Relaxed structures: WMoSSe3

In WMoSSe3, every Mo atom was replaced by Ti or Zr. Each began in the structure of WMoSSe3, and the atoms and the lattice relaxed within its symmetry.

WTiSSe3 (P3m1), relaxed in PBE+D3(BJ) (GPAW):
{"group": "P3m1", "cell": {"a": 3.322, "c": 12.369}, "sites": [["S", "1b", "1/3", "2/3", 0.6231], ["Se", "1b", "1/3", "2/3", 0.8772], ["Se", "1c", "2/3", "1/3", 0.1185], ["Se", "1c", "2/3", "1/3", 0.3881], ["Ti", "1c", "2/3", "1/3", 0.7398], ["W", "1b", "1/3", "2/3", 0.2533]]}

WZrSSe3 (P3m1), relaxed in PBE+D3(BJ) (GPAW):
{"group": "P3m1", "cell": {"a": 3.429, "c": 12.51}, "sites": [["S", "1b", "1/3", "2/3", 0.616], ["Se", "1b", "1/3", "2/3", 0.8839], ["Se", "1c", "2/3", "1/3", 0.1229], ["Se", "1c", "2/3", "1/3", 0.3833], ["W", "1b", "1/3", "2/3", 0.2531], ["Zr", "1c", "2/3", "1/3", 0.7408]]}

WZrSSe3 (P3m1), held on the lattice of WMoSSe3, relaxed in PBE+D3(BJ) (GPAW):
{"group": "P3m1", "cell": {"a": 3.245, "c": 12.579}, "sites": [["S", "1b", "1/3", "2/3", 0.6106], ["Se", "1b", "1/3", "2/3", 0.8893], ["Se", "1c", "2/3", "1/3", 0.1189], ["Se", "1c", "2/3", "1/3", 0.388], ["W", "1b", "1/3", "2/3", 0.2535], ["Zr", "1c", "2/3", "1/3", 0.7396]]}
